Relaxed structures: Bi2Sb2P3I3

Biaxial strain was applied to Bi2Sb2P3I3 in the (001) plane. Positive strain is tensile. Indices refer to the conventional cell of the ordered crystal (Cm). The atoms and the rest of the lattice relaxed, so that the only stress is the imposed one.

Bi2Sb2P3I3 (Cm), -1% biaxial strain in the (001) plane, relaxed in PBE+D3(BJ) (GPAW):
{"group": "Cm", "cell": {"a": 21.573, "b": 3.85, "c": 7.294, "beta": 95.96}, "sites": [["Bi", "2a", 0.3866, 0.5, 0.6414], ["Bi", "2a", 0.4019, 0, 0.0552], ["I", "2a", 0.0188, 0.5, 0.4085], ["I", "2a", 0.2323, 0.5, 0.3581], ["I", "2a", 0.2559, 0, 0.8587], ["P", "2a", 0.1378, 0, 0.7413], ["P", "2a", 0.3703, 0.5, 0.2757], ["P", "2a", 0.4922, 0.5, 0.8693], ["Sb", "2a", 0.0786, 0.5, 0.9122], ["Sb", "2a", 0.1255, 0, 0.3796]]}

Bi2Sb2P3I3 (Cm), -0.5% biaxial strain in the (001) plane, relaxed in PBE+D3(BJ) (GPAW):
{"group": "Cm", "cell": {"a": 21.681, "b": 3.87, "c": 7.254, "beta": 96.31}, "sites": [["Bi", "2a", 0.0973, 0.5, 0.9436], ["Bi", "2a", 0.1131, 0, 0.3584], ["I", "2a", 0.244, 0.5, 0.1415], ["I", "2a", 0.2692, 0, 0.6425], ["I", "2a", 0.4807, 0, 0.5913], ["P", "2a", 0.0072, 0, 0.1308], ["P", "2a", 0.1303, 0, 0.7258], ["P", "2a", 0.3619, 0.5, 0.2568], ["Sb", "2a", 0.3748, 0.5, 0.6215], ["Sb", "2a", 0.4214, 0, 0.0877]]}

Bi2Sb2P3I3 (Cm), +0.5% biaxial strain in the (001) plane, relaxed in PBE+D3(BJ) (GPAW):
{"group": "Cm", "cell": {"a": 21.899, "b": 3.909, "c": 7.175, "beta": 96.91}, "sites": [["Bi", "2a", 0.3875, 0.5, 0.6429], ["Bi", "2a", 0.4046, 0, 0.0591], ["I", "2a", 0.0201, 0.5, 0.4096], ["I", "2a", 0.2281, 0.5, 0.3555], ["I", "2a", 0.2555, 0, 0.8571], ["P", "2a", 0.1385, 0, 0.7464], ["P", "2a", 0.3687, 0.5, 0.2717], ["P", "2a", 0.4939, 0.5, 0.8696], ["Sb", "2a", 0.0785, 0.5, 0.9123], ["Sb", "2a", 0.1246, 0, 0.3758]]}

Bi2Sb2P3I3 (Cm), +1% biaxial strain in the (001) plane, relaxed in PBE+D3(BJ) (GPAW):
{"group": "Cm", "cell": {"a": 22.008, "b": 3.928, "c": 7.129, "beta": 97.23}, "sites": [["Bi", "2a", 0.094, 0.5, 0.9387], ["Bi", "2a", 0.1122, 0, 0.3559], ["I", "2a", 0.245, 0.5, 0.1444], ["I", "2a", 0.2733, 0, 0.6464], ["I", "2a", 0.4796, 0, 0.5891], ["P", "2a", 0.0054, 0, 0.1293], ["P", "2a", 0.1319, 0, 0.7297], ["P", "2a", 0.3613, 0.5, 0.2524], ["Sb", "2a", 0.3757, 0.5, 0.6264], ["Sb", "2a", 0.4216, 0, 0.0877]]}

Bi2Sb2P3I3 (Cm), +1% biaxial strain in the (001) plane, other dimensions held, relaxed in PBE+D3(BJ) (GPAW):
{"group": "Cm", "cell": {"a": 22.008, "b": 3.928, "c": 7.218, "beta": 96.69}, "sites": [["Bi", "2a", 0.0961, 0.5, 0.9404], ["Bi", "2a", 0.1119, 0, 0.3573], ["I", "2a", 0.2458, 0.5, 0.1421], ["I", "2a", 0.2719, 0, 0.6417], ["I", "2a", 0.4789, 0, 0.5935], ["P", "2a", 0.0063, 0, 0.1328], ["P", "2a", 0.1301, 0, 0.7271], ["P", "2a", 0.3619, 0.5, 0.2535], ["Sb", "2a", 0.3747, 0.5, 0.6217], ["Sb", "2a", 0.4224, 0, 0.0901]]}
